RhPt2Zn (I4/mmm)

The starting structure is a calculated one from the Alexandria database (agm003165924).

We optimised the atoms and lattice with plane-wave r2SCAN in our DFT code, keeping the symmetry. We then ran the hybrid HSE06 (our DFT code) on the result. For comparison we relaxed it with PBEsol (our DFT code) and the machine-learned potential PET-OMat-S.

Computing times, on virtual CPUs of a shared AMD EPYC server
Method | k-points | One run
r2SCAN (our DFT code) | 14×14×14 | 68 s on 2 CPUs
r2SCAN (VASP) | 14×14×14 | not given
PBEsol (our DFT code) | 14×14×14 | 69 s on 1 CPU
r2SCAN (our DFT code, second run) | 14×14×14 | 66 s on 1 CPU
HSE06 (our DFT code) | 13×13×13 | 2 min on 16 CPUs
HSEsol (our DFT code) | 13×13×13 | 53 s on 16 CPUs
PET-OMat-S | n/a | under 1 s on 1 CPU
PBEsol+DMFT (w2dynamics) | 10×10×10 | not given
One run is the wall time to compute the 4-atom cell from scratch, at fixed geometry with those k-points, plus any analysis of its bands, orbitals and charges, which differs between methods. DMFT's k-points and times are for primitive cells, which can have fewer atoms, and one run covers its bands and all the iterations of its loop.

r2SCAN tends to overstate a metal's moments. The Fermi velocity is from interpolated bands, which at times puts it 10 to 20% too low. HSE06 tends to make a metal's bands too wide and its moments too large, so a GGA is often nearer to measurement. The density of states is a broadened average over interpolated bands, and can be 20% or more from the value at the Fermi level itself. The spins were started parallel, and another order may lie lower.

The crystal is tetragonal (I4/mmm). Its primitive cell in extended XYZ format, in Å:
4
Lattice="-1.9397 1.9397 3.851 1.9397 -1.9397 3.851 1.9397 1.9397 -3.851" pbc="T T T"
Zn 0 0 3.851
Rh 0 0 0
Pt 0 1.94 1.926
Pt 1.94 0 1.926

Property | r2SCAN | HSE06 | PBEsol | PET-OMat-S
Formation energy (eV/atom) | −0.297 | n/a | −0.239 | −0.252
Spin moment per atom (μB) | 0.30 | 0.37 | 0.06 | n/a
Volume per atom (Å³) | 14.49 | n/a | 14.21 | 14.81
Bulk modulus (GPa) | n/a | n/a | 241 | 200
Density of states at E_F (states/eV per atom) | 0.65 | 0.37 | 1.24 | n/a
Shear modulus (GPa) | n/a | n/a | 77 | 62
Debye temperature from elasticity (K) | n/a | n/a | 301 | 272
Highest phonon at Γ (cm⁻¹) | n/a | n/a | 217 | 206
Mean Fermi velocity (10⁵ m/s) | 3.4 | n/a | 2.3 | n/a

It has no band gap in r2SCAN, and the states at the Fermi level are mainly Pt d and Rh d. It has none in HSE06 or HSEsol either. Dynamical mean-field theory (PBEsol+DMFT in w2dynamics; U = 4.5 eV and J = 0.67 eV on Rh d) describes the paramagnet at 600 K. Such results depend on U and J. The paramagnet is a Fermi liquid. It has a mass enhancement of 1.2 and no large unscreened d moment.

At 0 K, PBEsol finds no imaginary vibration at the zone centre.